Crystal record: Na2Co3P2Cl2 (C2/c)

This crystal was modelled from Na2Ni3P2Cl2 (C2/c; itself made from K2Ni3S4 by substitution) by replacing Ni by Co.

Method
VASP relaxed the cell in PBEsol, with PBE PAW potentials (Na_pv, P, Cl, Co), a 500 eV cutoff, Gaussian smearing of 0.1 eV. A copy was also relaxed with the machine-learned potential PET-OMat-S.

Computing times, on virtual CPUs of a shared server
Method | k-points | One run
PBEsol (VASP) | 6×6×6 | 3.2 min on 16 CPUs
PET-OMat-S | n/a | under 1 s on 1 CPU
One run is the wall time to compute the 18-atom cell from scratch, at fixed geometry with those k-points, plus any analysis of its bands, orbitals and charges, which differs between methods.

The density of states is a broadened average over interpolated bands, and can be 20% or more from the value at the Fermi level itself. The properties listed below are for a state with no moment on Co. The formation energy's elemental references include orthorhombic P.

Properties
Property | PBEsol | PET-OMat-S
Formation energy (eV/atom) | −0.424 | −0.474
Volume per atom (Å³) | 16.66 | 19.21
Bulk modulus (GPa) | n/a | 21
Density of states within 0.4 eV of E_F (states/eV per atom) | 0.70 | n/a

It has no band gap in PBEsol, and the states at the Fermi level are mainly Co d.

Stability
At 0 K, PET-OMat-S finds no imaginary vibration in a supercell of 72 atoms.

Structure
The crystal is monoclinic (C2/c). Its primitive cell in POSCAR format:
Na2Co3P2Cl2
1.0
5.2507 0 -0.0441
-2.664 0 4.6058
2.6253 -12.4584 -0.022
Na P Cl Co
4 4 4 6
Direct
0.8101 0.75 0.3798
0.9497 0.75 0.1006
0.1899 0.25 0.6202
0.0503 0.25 0.8994
0.2593 0.4075 0.1127
0.628 0.0925 0.1127
0.7407 0.5925 0.8873
0.372 0.9075 0.8873
0.4655 0.0797 0.3799
0.1546 0.4203 0.3799
0.5345 0.9203 0.6201
0.8454 0.5797 0.6201
0.3856 0.25 0.2288
0.8791 0.25 0.2418
0.6144 0.75 0.7712
0.1209 0.75 0.7582
0.3858 0.75 0.2284
0.6142 0.25 0.7716